Relaxed structures: LaTaO4

In LaTaO4, a fraction x of the Ta atoms was replaced by Nb. Every composition used one cell of 12 atoms with 2 of these sites, and the atoms and the lattice relaxed.

La2TaNbO8 (Cm), relaxed in PBEsol (VASP):
{"group": "Cm", "cell": {"a": 14.615, "b": 3.938, "c": 5.611, "beta": 90.18}, "sites": [["La", "2a", 0.173, 0, 0.5143], ["La", "2a", 0.329, 0.5, 0.0161], ["Nb", "2a", 0.4144, 0, 0.4648], ["O", "2a", 0.0311, 0.5, 0.6184], ["O", "2a", 0.0871, 0, 0.9283], ["O", "2a", 0.1641, 0.5, 0.2355], ["O", "2a", 0.2003, 0.5, 0.7581], ["O", "2a", 0.2997, 0, 0.2546], ["O", "2a", 0.3355, 0, 0.7302], ["O", "2a", 0.4124, 0.5, 0.4269], ["O", "2a", 0.4677, 0, 0.1161], ["Ta", "2a", 0.0856, 0.5, 0.9647]]}

LaNbO4 (Cmc21), relaxed in HSE06 (VASP):
{"group": "Cmc2_1", "cell": {"a": 3.923, "b": 14.683, "c": 5.663}, "sites": [["La", "4a", 0, 0.1722, 0.0188], ["Nb", "4a", 0, 0.4154, 0.9676], ["O", "4a", 0, 0.0868, 0.4233], ["O", "4a", 0, 0.3006, 0.7588], ["O", "4a", 0, 0.3385, 0.2294], ["O", "4a", 0, 0.4696, 0.6161]]}

LaNbO4 (Cmc21), relaxed in PBEsol (VASP):
{"group": "Cmc2_1", "cell": {"a": 3.93, "b": 14.56, "c": 5.625}, "sites": [["La", "4a", 0, 0.1713, 0.0182], ["Nb", "4a", 0, 0.4145, 0.9668], ["O", "4a", 0, 0.0868, 0.4247], ["O", "4a", 0, 0.2992, 0.7576], ["O", "4a", 0, 0.3363, 0.2326], ["O", "4a", 0, 0.4678, 0.614]]}
